Trigonal Ta2MoSe4Te2 from first principles

The starting structure is a calculated one from the Alexandria database (agm004562652).

How was it computed?
We optimised the atoms and lattice with plane-wave r2SCAN+rVV10 in our DFT code, keeping the symmetry. We then ran the hybrid HSE06 (our DFT code) and the hybrid HSE12s+SOC (our DFT code) on the result. For comparison we relaxed it with rVV10 (our DFT code).

Computing times, on virtual CPUs of a shared AMD EPYC server
Method | k-points | One run
r2SCAN+rVV10 (our DFT code) | 10×10×2 | 93 s on 1 CPU
r2SCAN+rVV10 (VASP) | 10×10×2 | not given
rVV10 (our DFT code) | 10×10×2 | 71 s on 1 CPU
MVS (VASP) | 10×10×2 | not given
r2SCAN+rVV10 (our DFT code, second run) | 10×10×2 | 73 s on 1 CPU
HSE06 (our DFT code) | 10×10×2 | 3.2 min on 8 CPUs
HSE12s+SOC (our DFT code) | 10×10×2 | 11 min on 16 CPUs
PBEsol+DMFT (w2dynamics) | 12×12×2 | not given
One run is the wall time to compute the 9-atom cell from scratch, at fixed geometry with those k-points, plus any analysis of its bands, orbitals and charges, which differs between methods. DMFT's k-points and times are for primitive cells, which can have fewer atoms, and one run covers its bands and all the iterations of its loop.

HSE06 tends to make a metal's bands too wide and its moments too large, so a GGA is often nearer to measurement. HSE12s+SOC tends to make a metal's bands too wide and its moments too large, so a GGA is often nearer to measurement. HSE12s is a refit of the screened hybrid HSE06, with more exact exchange of half the range. The density of states is a broadened average over interpolated bands, and can be 20% or more from the value at the Fermi level itself.

Where are the atoms?
The crystal is trigonal (P3m1). Its primitive cell in POSCAR format:
Ta2MoSe4Te2
1.0
-1.7371 3.0088 0
-1.7371 -3.0088 0
0 0 20.7151
Se Mo Te Ta
4 1 2 2
Direct
0 0 0.2358
0 0 0.3955
0.3333 0.6667 0.0817
0.3333 0.6667 0.922
0 0 0.644
0.3333 0.6667 0.556
0.3333 0.6667 0.7319
0 0 0.0019
0.3333 0.6667 0.3156

What does the calculation predict?
Formation energy (eV/atom): r2SCAN+rVV10 gives −0.707, rVV10 gives −0.535
Volume per atom (Å³): r2SCAN+rVV10 gives 24.06, rVV10 gives 24.71
Density of states at E_F (states/eV per atom): r2SCAN+rVV10 gives 0.65, HSE06 gives 0.54, rVV10 gives 0.74, HSE12s+SOC gives 0.41
Highest phonon at Γ (cm⁻¹): rVV10 gives 274

It has no band gap in r2SCAN+rVV10. It has none in HSE06 or HSE12s+SOC either. Dynamical mean-field theory (PBEsol+DMFT in w2dynamics; U = 3.2 eV and J = 0.53 eV on Mo d; a static U of 3 eV on Se p and 2 eV on Te p) describes the paramagnet at 600 K. Such results depend on U and J, and some true Mott insulators stay metals. The paramagnet is a Fermi liquid. It has a mass enhancement of 1.0 and no large unscreened d moment.

What is known of its stability?
At 0 K, rVV10 finds a vibration that is very soft or unstable.